Relaxed structures: La2Se3

One point defect at a time was put into La2Se3: Se vacancy (4-fold site); Se vacancy (6-fold site); La interstitial. The perfect cell has 30 atoms. Its lattice was held, and the atoms relaxed.

La2Se3 (P21/m), relaxed in r2SCAN:
{"group": "P2_1/m", "cell": {"a": 8.38, "b": 4.284, "c": 8.563, "beta": 93.28}, "sites": [["La", "2e", 0.1868, 0.25, 0.1436], ["La", "2e", 0.2652, 0.25, 0.6167], ["Se", "2e", 0.1169, 0.75, 0.3777], ["Se", "2e", 0.1785, 0.75, 0.8927], ["Se", "2e", 0.4852, 0.25, 0.3278]]}

La2Se3 (P21/m), relaxed in r2SCAN+D3(BJ):
{"group": "P2_1/m", "cell": {"a": 8.337, "b": 4.261, "c": 8.509, "beta": 93.19}, "sites": [["La", "2e", 0.1877, 0.25, 0.1427], ["La", "2e", 0.2644, 0.25, 0.617], ["Se", "2e", 0.117, 0.75, 0.3776], ["Se", "2e", 0.179, 0.75, 0.8915], ["Se", "2e", 0.4852, 0.25, 0.3276]]}

A neutral Se vacancy (4-fold site) in La2Se3 (P21/m), 30-atom cell, relaxed in r2SCAN:
29
Lattice="8.3802 -4.2838 -0.0127 -0.4763 4.2838 8.5499 -8.3802 -8.5676 0.0127" pbc="T T T"
Se -1.556 -9.647 0.912
Se -1.489 -1.031 0.945
Se -1.852 -5.378 1.07
La 1.313 -9.642 1.159
La 1.522 -1.053 1.241
La 1.424 -5.368 1.26
Se 3.917 -5.396 2.699
Se 3.968 -1.024 2.775
Se 0.935 -7.588 3.248
La -2.191 -7.595 3.328
Se -7.458 -7.42 3.26
Se 0.878 -3.199 3.26
La 5.998 -3.229 3.283
La -2.186 -3.096 3.308
Se -1.243 -5.361 5.283
La 1.939 -5.381 5.255
Se 7.044 -1.105 5.341
Se -1.254 -1.035 5.337
La 1.946 -1.035 5.275
La -6.641 -5.369 5.468
Se -4.374 -3.376 5.517
Se -4.376 -7.329 5.555
Se 3.991 -3.228 5.75
La -2.021 -7.494 7.296
La -2.041 -3.208 7.286
La -2.008 1.062 7.394
Se 1.073 -7.467 7.615
Se 1.004 -3.203 7.639
Se 1.06 1.037 7.662

A neutral Se vacancy (4-fold site) in La2Se3 (P21/m), 30-atom cell, relaxed in PBEsol:
29
Lattice="8.2441 -4.2223 0.0203 -0.4351 4.2223 8.4134 -8.2441 -8.4447 -0.0203" pbc="T T T"
Se -1.545 -9.508 0.919
Se -1.469 -1.019 0.946
La 1.302 -9.503 1.137
Se -1.782 -5.3 1.058
La 1.418 -5.292 1.235
La 1.513 -1.041 1.216
Se 3.87 -5.32 2.695
Se 3.916 -1.006 2.77
Se 0.947 -7.476 3.206
Se -7.325 -7.32 3.18
Se 0.894 -3.154 3.217
La -2.129 -3.06 3.243
La -2.129 -7.478 3.262
La 5.943 -3.18 3.25
Se -1.218 -5.281 5.198
La 1.906 -5.299 5.191
Se -1.218 -1.022 5.248
La 1.912 -1.025 5.209
La -6.522 -5.291 5.34
Se 6.937 -1.088 5.285
Se -4.286 -7.221 5.432
Se -4.285 -3.327 5.407
Se 3.951 -3.181 5.656
La -1.979 -7.389 7.189
La -1.991 -3.16 7.18
La -1.953 1.049 7.278
Se 1.073 -7.359 7.477
Se 1.028 -3.162 7.488
Se 1.076 1.021 7.522

A neutral Se vacancy (4-fold site) in La2Se3 (P21/m), 30-atom cell, relaxed in r2SCAN+D3(BJ):
29
Lattice="8.3374 -4.2614 -0.006 -0.4671 4.2614 8.4959 -8.3374 -8.5228 0.006" pbc="T T T"
Se -1.528 -9.597 0.92
Se -1.485 -1.024 0.945
Se -1.876 -5.351 1.065
La 1.347 -9.589 1.154
La 1.413 -5.34 1.248
La 1.521 -1.05 1.226
Se 3.896 -5.366 2.674
Se 3.953 -1.019 2.752
Se 0.933 -7.546 3.232
Se -7.414 -7.383 3.234
Se 0.873 -3.182 3.24
La -2.182 -7.551 3.303
La 5.982 -3.211 3.261
La -2.183 -3.085 3.282
La 1.928 -5.351 5.228
La 1.934 -1.031 5.248
Se -1.235 -5.331 5.252
Se 7.01 -1.099 5.315
Se -1.246 -1.031 5.304
La -6.603 -5.342 5.426
Se -4.349 -7.292 5.522
Se -4.348 -3.359 5.478
Se 3.975 -3.211 5.711
La -2.008 -7.453 7.26
La -2.033 -3.192 7.25
La -2.002 1.056 7.352
Se 1.083 -7.426 7.564
Se 1.012 -3.185 7.58
Se 1.063 1.028 7.607

A neutral La interstitial in La2Se3 (P21/m), 30-atom cell, relaxed in r2SCAN:
31
Lattice="8.3802 -4.2838 -0.0127 -0.4763 4.2838 8.5499 -8.3802 -8.5676 0.0127" pbc="T T T"
Se -1.833 -5.34 0.843
Se -1.492 -9.625 0.898
Se -1.527 -1.08 0.892
La 1.542 -9.613 1.239
La 1.536 -1.086 1.221
La 1.054 -5.38 1.41
Se 3.813 -5.287 2.608
Se 3.932 -1.093 2.799
Se -4.489 -5.433 2.935
Se -7.569 -7.47 3.184
La -2.451 -3.203 3.249
La 6.055 -3.196 3.211
La -2.369 -7.541 3.286
Se 0.813 -7.547 3.331
Se 0.724 -3.186 3.258
La 1.758 -1.047 5.074
Se -1.347 -1.076 5.233
Se -1.191 -9.662 5.259
La -6.42 -5.387 5.311
Se -1.271 -5.323 5.278
La 1.907 -5.307 5.295
Se -4.378 -3.147 5.671
Se -4.327 -7.64 5.929
Se 3.999 -3.096 5.865
La -1.778 1.053 7.219
La -1.727 -7.476 7.261
La -1.99 -3.215 7.288
Se -7.148 -3.205 7.664
Se 1.094 -3.086 7.677
Se 1.198 0.927 7.709
La 3.604 -1.1 8.153

A neutral La interstitial in La2Se3 (P21/m), 30-atom cell, relaxed in PBEsol:
31
Lattice="8.2441 -4.2223 0.0203 -0.4351 4.2223 8.4134 -8.2441 -8.4447 -0.0203" pbc="T T T"
Se -1.84 -5.265 0.84
Se -1.461 -9.485 0.907
Se -1.49 -1.062 0.89
La 1.547 -9.463 1.211
La 1.536 -1.067 1.198
La 1.02 -5.315 1.384
Se 3.748 -5.203 2.591
Se 3.881 -1.077 2.803
Se -4.403 -5.363 2.895
Se -7.423 -7.357 3.104
La -2.296 -7.433 3.223
La -2.384 -3.155 3.166
La 5.981 -3.153 3.181
Se 0.731 -3.135 3.207
Se 0.831 -7.447 3.296
La 1.726 -1.028 5.021
Se -1.327 -1.067 5.138
Se -1.165 -9.523 5.171
La -6.319 -5.321 5.222
Se -1.242 -5.241 5.175
La 1.882 -5.224 5.215
Se -4.293 -3.105 5.539
Se -4.229 -7.543 5.806
Se 3.962 -3.041 5.769
La -1.717 1.029 7.111
La -1.661 -7.358 7.15
La -1.948 -3.173 7.17
Se -6.979 -3.155 7.495
Se 1.107 -3.031 7.522
Se 1.226 0.904 7.576
La 3.587 -1.091 8.044

A neutral La interstitial in La2Se3 (P21/m), 30-atom cell, relaxed in r2SCAN+D3(BJ):
31
Lattice="8.3374 -4.2614 -0.006 -0.4671 4.2614 8.4959 -8.3374 -8.5228 0.006" pbc="T T T"
Se -1.838 -5.312 0.841
Se -1.489 -9.575 0.901
Se -1.515 -1.074 0.899
La 1.545 -9.559 1.224
La 1.54 -1.08 1.206
La 1.047 -5.354 1.395
Se 3.789 -5.257 2.601
Se 3.916 -1.087 2.786
Se -4.465 -5.405 2.914
Se -7.526 -7.43 3.157
La -2.433 -3.184 3.22
Se 0.722 -3.167 3.236
La 6.029 -3.182 3.195
La -2.349 -7.501 3.26
Se 0.814 -7.509 3.311
La 1.75 -1.04 5.049
Se -1.182 -9.611 5.227
Se -1.262 -5.294 5.241
Se -1.338 -1.072 5.201
La -6.388 -5.363 5.281
La 1.897 -5.277 5.265
Se -4.353 -3.132 5.631
Se 3.986 -3.084 5.824
Se -4.296 -7.597 5.886
La -1.713 -7.437 7.222
La -1.984 -3.201 7.246
La -1.767 1.047 7.181
Se -7.096 -3.186 7.603
Se 1.095 -3.072 7.615
Se 1.202 0.924 7.652
La 3.597 -1.096 8.109
